Relaxed structures: Mg2Cd3SeTe4

Biaxial strain was applied to Mg2Cd3SeTe4 in the (10-10) plane. Positive strain is tensile. Indices refer to the conventional cell of the ordered crystal (R3m). The atoms and the rest of the lattice relaxed, so that the only stress is the imposed one.

Mg2Cd3SeTe4 (R3m), relaxed in r2SCAN+rVV10:
{"group": "R3m", "cell": {"a": 4.53, "c": 55.255}, "sites": [["Cd", "3a", 0, 0, 0.3999], ["Cd", "3a", 0, 0, 0.5967], ["Cd", "3a", 0, 0, 0.8024], ["Mg", "3a", 0, 0, 0.2034], ["Mg", "3a", 0, 0, 0.9978], ["Se", "3a", 0, 0, 0.2498], ["Te", "3a", 0, 0, 0.0482], ["Te", "3a", 0, 0, 0.4508], ["Te", "3a", 0, 0, 0.6478], ["Te", "3a", 0, 0, 0.8533]]}

Mg2Cd3SeTe4 (R3m), +0.8% biaxial strain in the (10-10) plane, relaxed in HSE06:
{"group": "Cm", "cell": {"a": 7.832, "b": 4.593, "c": 18.84, "beta": 97.58}, "sites": [["Cd", "2a", 0.0991, 0.5, 0.8002], ["Cd", "2a", 0.197, 0, 0.593], ["Cd", "2a", 0.4029, 0, 0.2092], ["Mg", "2a", 0.0009, 0, 0.006], ["Mg", "2a", 0.2961, 0.5, 0.3897], ["Se", "2a", 0.2512, 0.5, 0.2512], ["Te", "2a", 0.0501, 0.5, 0.648], ["Te", "2a", 0.1478, 0, 0.4406], ["Te", "2a", 0.3525, 0, 0.0566], ["Te", "2a", 0.4523, 0.5, 0.8556]]}

Mg2Cd3SeTe4 (R3m), +0.8% biaxial strain in the (10-10) plane, relaxed in PBEsol:
{"group": "Cm", "cell": {"a": 7.763, "b": 4.556, "c": 18.679, "beta": 97.55}, "sites": [["Cd", "2a", 0.0989, 0.5, 0.7996], ["Cd", "2a", 0.1971, 0, 0.5935], ["Cd", "2a", 0.403, 0, 0.2095], ["Mg", "2a", 0.0008, 0, 0.0057], ["Mg", "2a", 0.296, 0.5, 0.3898], ["Se", "2a", 0.2511, 0.5, 0.2505], ["Te", "2a", 0.0501, 0.5, 0.648], ["Te", "2a", 0.1481, 0, 0.4416], ["Te", "2a", 0.3528, 0, 0.0572], ["Te", "2a", 0.4521, 0.5, 0.8546]]}

Mg2Cd3SeTe4 (R3m), +0.8% biaxial strain in the (10-10) plane, relaxed in r2SCAN:
{"group": "Cm", "cell": {"a": 7.825, "b": 4.591, "c": 18.823, "beta": 97.55}, "sites": [["Cd", "2a", 0.099, 0.5, 0.8], ["Cd", "2a", 0.1969, 0, 0.5927], ["Cd", "2a", 0.4029, 0, 0.2094], ["Mg", "2a", 0.001, 0, 0.0062], ["Mg", "2a", 0.2961, 0.5, 0.3895], ["Se", "2a", 0.2513, 0.5, 0.2512], ["Te", "2a", 0.0501, 0.5, 0.648], ["Te", "2a", 0.1478, 0, 0.4404], ["Te", "2a", 0.3526, 0, 0.0568], ["Te", "2a", 0.4524, 0.5, 0.8557]]}

Mg2Cd3SeTe4 (R3m), +0.8% biaxial strain in the (10-10) plane, relaxed in r2SCAN+rVV10:
{"group": "Cm", "cell": {"a": 7.78, "b": 4.566, "c": 18.726, "beta": 97.52}, "sites": [["Cd", "2a", 0.0989, 0.5, 0.7998], ["Cd", "2a", 0.1969, 0, 0.5927], ["Cd", "2a", 0.4029, 0, 0.2096], ["Mg", "2a", 0.0009, 0, 0.0062], ["Mg", "2a", 0.2961, 0.5, 0.3895], ["Se", "2a", 0.2513, 0.5, 0.251], ["Te", "2a", 0.0502, 0.5, 0.648], ["Te", "2a", 0.1479, 0, 0.4405], ["Te", "2a", 0.3526, 0, 0.0569], ["Te", "2a", 0.4524, 0.5, 0.8557]]}

Mg2Cd3SeTe4 (R3m), +1.6% biaxial strain in the (10-10) plane, relaxed in HSE06:
{"group": "Cm", "cell": {"a": 7.773, "b": 4.629, "c": 18.967, "beta": 97.09}, "sites": [["Cd", "2a", 0.0973, 0.5, 0.7912], ["Cd", "2a", 0.3038, 0.5, 0.4072], ["Cd", "2a", 0.4019, 0, 0.2002], ["Mg", "2a", 0.0002, 0, 0.9944], ["Mg", "2a", 0.2045, 0, 0.6105], ["Se", "2a", 0.2478, 0, 0.7484], ["Te", "2a", 0.0471, 0, 0.1443], ["Te", "2a", 0.1471, 0.5, 0.9432], ["Te", "2a", 0.3512, 0.5, 0.5589], ["Te", "2a", 0.4491, 0, 0.3517]]}

Mg2Cd3SeTe4 (R3m), +1.6% biaxial strain in the (10-10) plane, relaxed in PBEsol:
{"group": "Cm", "cell": {"a": 7.7, "b": 4.592, "c": 18.804, "beta": 97.0}, "sites": [["Cd", "2a", 0.0973, 0.5, 0.7909], ["Cd", "2a", 0.3037, 0.5, 0.4067], ["Cd", "2a", 0.4021, 0, 0.2008], ["Mg", "2a", 0.0004, 0, 0.9947], ["Mg", "2a", 0.2047, 0, 0.6104], ["Se", "2a", 0.2479, 0, 0.7491], ["Te", "2a", 0.0473, 0, 0.1454], ["Te", "2a", 0.1468, 0.5, 0.9425], ["Te", "2a", 0.3509, 0.5, 0.5579], ["Te", "2a", 0.449, 0, 0.3517]]}

Mg2Cd3SeTe4 (R3m), +1.6% biaxial strain in the (10-10) plane, relaxed in r2SCAN:
{"group": "Cm", "cell": {"a": 7.763, "b": 4.627, "c": 18.949, "beta": 97.03}, "sites": [["Cd", "2a", 0.0979, 0.5, 0.7996], ["Cd", "2a", 0.1961, 0, 0.5925], ["Cd", "2a", 0.4026, 0, 0.209], ["Mg", "2a", 0.2955, 0.5, 0.3894], ["Mg", "2a", 0.4998, 0.5, 0.0059], ["Se", "2a", 0.2522, 0.5, 0.2516], ["Te", "2a", 0.051, 0.5, 0.6482], ["Te", "2a", 0.1488, 0, 0.4408], ["Te", "2a", 0.353, 0, 0.057], ["Te", "2a", 0.4529, 0.5, 0.8558]]}

Mg2Cd3SeTe4 (R3m), +1.6% biaxial strain in the (10-10) plane, relaxed in r2SCAN+rVV10:
{"group": "Cm", "cell": {"a": 7.716, "b": 4.603, "c": 18.85, "beta": 96.95}, "sites": [["Cd", "2a", 0.0974, 0.5, 0.7908], ["Cd", "2a", 0.3039, 0.5, 0.4075], ["Cd", "2a", 0.4023, 0, 0.2005], ["Mg", "2a", 0.0003, 0, 0.9942], ["Mg", "2a", 0.2044, 0, 0.6107], ["Se", "2a", 0.2476, 0, 0.7486], ["Te", "2a", 0.0471, 0, 0.1442], ["Te", "2a", 0.1469, 0.5, 0.9428], ["Te", "2a", 0.351, 0.5, 0.559], ["Te", "2a", 0.4489, 0, 0.3517]]}

Mg2Cd3SeTe4 (R3m), +2.4% biaxial strain in the (10-10) plane, relaxed in HSE06:
{"group": "Cm", "cell": {"a": 7.715, "b": 4.666, "c": 19.096, "beta": 96.61}, "sites": [["Cd", "2a", 0.0971, 0.5, 0.7995], ["Cd", "2a", 0.1955, 0, 0.5927], ["Cd", "2a", 0.4025, 0, 0.2085], ["Mg", "2a", 0.2949, 0.5, 0.3894], ["Mg", "2a", 0.4988, 0.5, 0.0053], ["Se", "2a", 0.253, 0.5, 0.2519], ["Te", "2a", 0.0517, 0.5, 0.6485], ["Te", "2a", 0.1497, 0, 0.4414], ["Te", "2a", 0.3534, 0, 0.0571], ["Te", "2a", 0.4534, 0.5, 0.8557]]}

Mg2Cd3SeTe4 (R3m), +2.4% biaxial strain in the (10-10) plane, relaxed in PBEsol:
{"group": "Cm", "cell": {"a": 7.638, "b": 4.628, "c": 18.928, "beta": 96.45}, "sites": [["Cd", "2a", 0.0969, 0.5, 0.7988], ["Cd", "2a", 0.1956, 0, 0.5931], ["Cd", "2a", 0.4025, 0, 0.2088], ["Mg", "2a", 0.2946, 0.5, 0.3895], ["Mg", "2a", 0.4985, 0.5, 0.005], ["Se", "2a", 0.2531, 0.5, 0.2512], ["Te", "2a", 0.0519, 0.5, 0.6485], ["Te", "2a", 0.15, 0, 0.4426], ["Te", "2a", 0.3537, 0, 0.0578], ["Te", "2a", 0.4533, 0.5, 0.8547]]}

Mg2Cd3SeTe4 (R3m), +2.4% biaxial strain in the (10-10) plane, relaxed in r2SCAN:
{"group": "Cm", "cell": {"a": 7.704, "b": 4.664, "c": 19.077, "beta": 96.51}, "sites": [["Cd", "2a", 0.0969, 0.5, 0.7993], ["Cd", "2a", 0.1954, 0, 0.5923], ["Cd", "2a", 0.4024, 0, 0.2087], ["Mg", "2a", 0.295, 0.5, 0.3892], ["Mg", "2a", 0.4988, 0.5, 0.0056], ["Se", "2a", 0.2531, 0.5, 0.2519], ["Te", "2a", 0.0518, 0.5, 0.6485], ["Te", "2a", 0.1498, 0, 0.4412], ["Te", "2a", 0.3535, 0, 0.0573], ["Te", "2a", 0.4534, 0.5, 0.8559]]}

Mg2Cd3SeTe4 (R3m), +2.4% biaxial strain in the (10-10) plane, relaxed in r2SCAN+rVV10:
{"group": "Cm", "cell": {"a": 7.653, "b": 4.639, "c": 18.975, "beta": 96.39}, "sites": [["Cd", "2a", 0.0966, 0.5, 0.7991], ["Cd", "2a", 0.1953, 0, 0.5923], ["Cd", "2a", 0.4023, 0, 0.2088], ["Mg", "2a", 0.295, 0.5, 0.3892], ["Mg", "2a", 0.4985, 0.5, 0.0055], ["Se", "2a", 0.2534, 0.5, 0.2518], ["Te", "2a", 0.0519, 0.5, 0.6486], ["Te", "2a", 0.1501, 0, 0.4414], ["Te", "2a", 0.3535, 0, 0.0575], ["Te", "2a", 0.4534, 0.5, 0.8559]]}

Mg2Cd3SeTe4 (R3m), +2.4% biaxial strain in the (10-10) plane, other dimensions held, relaxed in HSE06:
{"group": "Cm", "cell": {"a": 7.892, "b": 4.666, "c": 19.153, "beta": 97.89}, "sites": [["Cd", "2a", 0.0975, 0.5, 0.7912], ["Cd", "2a", 0.3037, 0.5, 0.4068], ["Cd", "2a", 0.4015, 0, 0.2001], ["Mg", "2a", 0.0001, 0, 0.9944], ["Mg", "2a", 0.2044, 0, 0.6103], ["Se", "2a", 0.2484, 0, 0.7483], ["Te", "2a", 0.0468, 0, 0.1448], ["Te", "2a", 0.1471, 0.5, 0.9434], ["Te", "2a", 0.3513, 0.5, 0.5588], ["Te", "2a", 0.4491, 0, 0.3519]]}

Mg2Cd3SeTe4 (R3m), +2.4% biaxial strain in the (10-10) plane, other dimensions held, relaxed in PBEsol:
{"group": "Cm", "cell": {"a": 7.828, "b": 4.628, "c": 18.992, "beta": 97.9}, "sites": [["Cd", "2a", 0.0976, 0.5, 0.7909], ["Cd", "2a", 0.3036, 0.5, 0.4063], ["Cd", "2a", 0.4014, 0, 0.2007], ["Mg", "2a", 0.0006, 0, 0.9947], ["Mg", "2a", 0.2046, 0, 0.6101], ["Se", "2a", 0.2484, 0, 0.749], ["Te", "2a", 0.0468, 0, 0.1459], ["Te", "2a", 0.147, 0.5, 0.9428], ["Te", "2a", 0.3509, 0.5, 0.5577], ["Te", "2a", 0.4491, 0, 0.3519]]}

Mg2Cd3SeTe4 (R3m), +2.4% biaxial strain in the (10-10) plane, other dimensions held, relaxed in r2SCAN:
{"group": "Cm", "cell": {"a": 7.888, "b": 4.664, "c": 19.138, "beta": 97.9}, "sites": [["Cd", "2a", 0.0977, 0.5, 0.791], ["Cd", "2a", 0.3037, 0.5, 0.4071], ["Cd", "2a", 0.4016, 0, 0.2002], ["Mg", "2a", 0.0001, 0, 0.9941], ["Mg", "2a", 0.2044, 0, 0.6104], ["Se", "2a", 0.2484, 0, 0.7483], ["Te", "2a", 0.0467, 0, 0.1447], ["Te", "2a", 0.1471, 0.5, 0.9432], ["Te", "2a", 0.3512, 0.5, 0.5591], ["Te", "2a", 0.449, 0, 0.352]]}

Mg2Cd3SeTe4 (R3m), +2.4% biaxial strain in the (10-10) plane, other dimensions held, relaxed in r2SCAN+rVV10:
{"group": "Cm", "cell": {"a": 7.846, "b": 4.639, "c": 19.041, "beta": 97.9}, "sites": [["Cd", "2a", 0.0979, 0.5, 0.7909], ["Cd", "2a", 0.3038, 0.5, 0.407], ["Cd", "2a", 0.4018, 0, 0.2004], ["Mg", "2a", 0.0003, 0, 0.9942], ["Mg", "2a", 0.2043, 0, 0.6104], ["Se", "2a", 0.2483, 0, 0.7485], ["Te", "2a", 0.0468, 0, 0.1448], ["Te", "2a", 0.147, 0.5, 0.943], ["Te", "2a", 0.3509, 0.5, 0.5589], ["Te", "2a", 0.4489, 0, 0.3519]]}
